Relaxed structures: Ag2Te2S

In Ag2Te2S, a fraction x of the Te atoms was replaced by Se. Every composition used one cell of 10 atoms with 4 of these sites, and the atoms and the lattice relaxed.

Ag2Te2S (C2/m), relaxed in SG4 (VASP):
{"group": "C2/m", "cell": {"a": 17.35, "b": 4.222, "c": 7.072, "beta": 90.59}, "sites": [["Ag", "4i", 0.0686, 0, 0.1102], ["Ag", "4i", 0.1634, 0.5, 0.6791], ["S", "4i", 0.1358, 0.5, 0.0387], ["Te", "4i", 0.0527, 0, 0.6509], ["Te", "4i", 0.2261, 0.5, 0.3072]]}

Ag4Te3SeS2 (Cm), relaxed in PBEsol (VASP):
{"group": "Cm", "cell": {"a": 16.803, "b": 4.178, "c": 7.138, "beta": 91.6}, "sites": [["Ag", "2a", 0.0698, 0, 0.115], ["Ag", "2a", 0.1559, 0.5, 0.6712], ["Ag", "2a", 0.3387, 0, 0.3252], ["Ag", "2a", 0.4333, 0.5, 0.8756], ["S", "2a", 0.1349, 0.5, 0.0275], ["S", "2a", 0.3668, 0, 0.9669], ["Se", "2a", 0.0505, 0, 0.6517], ["Te", "2a", 0.2235, 0.5, 0.3083], ["Te", "2a", 0.2732, 0, 0.6949], ["Te", "2a", 0.4534, 0.5, 0.3638]]}

Ag4Te3SeS2 (Cm), relaxed in SG4 (VASP):
{"group": "Cm", "cell": {"a": 16.845, "b": 4.14, "c": 7.125, "beta": 92.45}, "sites": [["Ag", "2a", 0.0714, 0, 0.117], ["Ag", "2a", 0.1548, 0.5, 0.6683], ["Ag", "2a", 0.3393, 0, 0.3273], ["Ag", "2a", 0.4325, 0.5, 0.8757], ["S", "2a", 0.1361, 0.5, 0.023], ["S", "2a", 0.3657, 0, 0.9712], ["Se", "2a", 0.0489, 0, 0.6545], ["Te", "2a", 0.2226, 0.5, 0.3105], ["Te", "2a", 0.274, 0, 0.6923], ["Te", "2a", 0.4547, 0.5, 0.3601]]}

Ag2TeSeS (Cm), relaxed in PBEsol (VASP):
{"group": "Cm", "cell": {"a": 16.664, "b": 4.171, "c": 6.981, "beta": 91.03}, "sites": [["Ag", "2a", 0.0642, 0, 0.1235], ["Ag", "2a", 0.1693, 0.5, 0.6844], ["Ag", "2a", 0.3435, 0, 0.3316], ["Ag", "2a", 0.4288, 0.5, 0.8793], ["S", "2a", 0.1337, 0.5, 0.0403], ["S", "2a", 0.3587, 0, 0.9494], ["Se", "2a", 0.274, 0, 0.6952], ["Se", "2a", 0.4457, 0.5, 0.354], ["Te", "2a", 0.0516, 0, 0.6354], ["Te", "2a", 0.2305, 0.5, 0.307]]}

Ag2TeSeS (Cm), relaxed in SG4 (VASP):
{"group": "Cm", "cell": {"a": 16.661, "b": 4.169, "c": 6.944, "beta": 91.24}, "sites": [["Ag", "2a", 0.0716, 0, 0.1205], ["Ag", "2a", 0.1563, 0.5, 0.6673], ["Ag", "2a", 0.3309, 0, 0.317], ["Ag", "2a", 0.4348, 0.5, 0.8742], ["S", "2a", 0.1417, 0.5, 0.0498], ["S", "2a", 0.3663, 0, 0.9611], ["Se", "2a", 0.0546, 0, 0.6468], ["Se", "2a", 0.2261, 0.5, 0.306], ["Te", "2a", 0.2694, 0, 0.693], ["Te", "2a", 0.4483, 0.5, 0.3644]]}

Ag4TeSe3S2 (Cm), relaxed in r2SCAN (VASP):
{"group": "Cm", "cell": {"a": 16.651, "b": 4.212, "c": 6.971, "beta": 92.22}, "sites": [["Ag", "2a", 0.067, 0, 0.1202], ["Ag", "2a", 0.1671, 0.5, 0.6805], ["Ag", "2a", 0.3293, 0, 0.3191], ["Ag", "2a", 0.4329, 0.5, 0.8602], ["S", "2a", 0.1401, 0.5, 0.0558], ["S", "2a", 0.3609, 0, 0.9413], ["Se", "2a", 0.0576, 0, 0.6456], ["Se", "2a", 0.2268, 0.5, 0.3041], ["Se", "2a", 0.2707, 0, 0.7002], ["Te", "2a", 0.4475, 0.5, 0.373]]}

Ag4TeSe3S2 (Cm), relaxed in PBEsol (VASP):
{"group": "Cm", "cell": {"a": 16.665, "b": 4.163, "c": 6.715, "beta": 90.83}, "sites": [["Ag", "2a", 0.0612, 0, 0.1037], ["Ag", "2a", 0.1689, 0.5, 0.6883], ["Ag", "2a", 0.3305, 0, 0.3164], ["Ag", "2a", 0.4304, 0.5, 0.8432], ["S", "2a", 0.1385, 0.5, 0.0634], ["S", "2a", 0.3621, 0, 0.9406], ["Se", "2a", 0.064, 0, 0.6541], ["Se", "2a", 0.2287, 0.5, 0.3107], ["Se", "2a", 0.2697, 0, 0.6969], ["Te", "2a", 0.446, 0.5, 0.3825]]}

Ag4TeSe3S2 (Cm), relaxed in SG4 (VASP):
{"group": "Cm", "cell": {"a": 16.638, "b": 4.173, "c": 6.671, "beta": 90.87}, "sites": [["Ag", "2a", 0.0711, 0, 0.1626], ["Ag", "2a", 0.1692, 0.5, 0.6822], ["Ag", "2a", 0.3307, 0, 0.3103], ["Ag", "2a", 0.4394, 0.5, 0.8999], ["S", "2a", 0.1375, 0.5, 0.0585], ["S", "2a", 0.3616, 0, 0.9345], ["Se", "2a", 0.2304, 0.5, 0.3023], ["Se", "2a", 0.2709, 0, 0.6878], ["Se", "2a", 0.435, 0.5, 0.3456], ["Te", "2a", 0.0543, 0, 0.6164]]}

Ag2Se2S (C2/m), relaxed in PBEsol (VASP):
{"group": "C2/m", "cell": {"a": 15.98, "b": 4.118, "c": 6.852, "beta": 92.21}, "sites": [["Ag", "4i", 0.0661, 0, 0.138], ["Ag", "4i", 0.1637, 0.5, 0.6754], ["S", "4i", 0.1378, 0.5, 0.0508], ["Se", "4i", 0.0542, 0, 0.6293], ["Se", "4i", 0.2293, 0.5, 0.3059]]}

Ag2Se2S (C2/m), relaxed in SG4 (VASP):
{"group": "C2/m", "cell": {"a": 15.957, "b": 4.126, "c": 6.809, "beta": 92.39}, "sites": [["Ag", "4i", 0.0667, 0, 0.1397], ["Ag", "4i", 0.1638, 0.5, 0.6753], ["S", "4i", 0.1375, 0.5, 0.0501], ["Se", "4i", 0.0549, 0, 0.629], ["Se", "4i", 0.2294, 0.5, 0.3061]]}
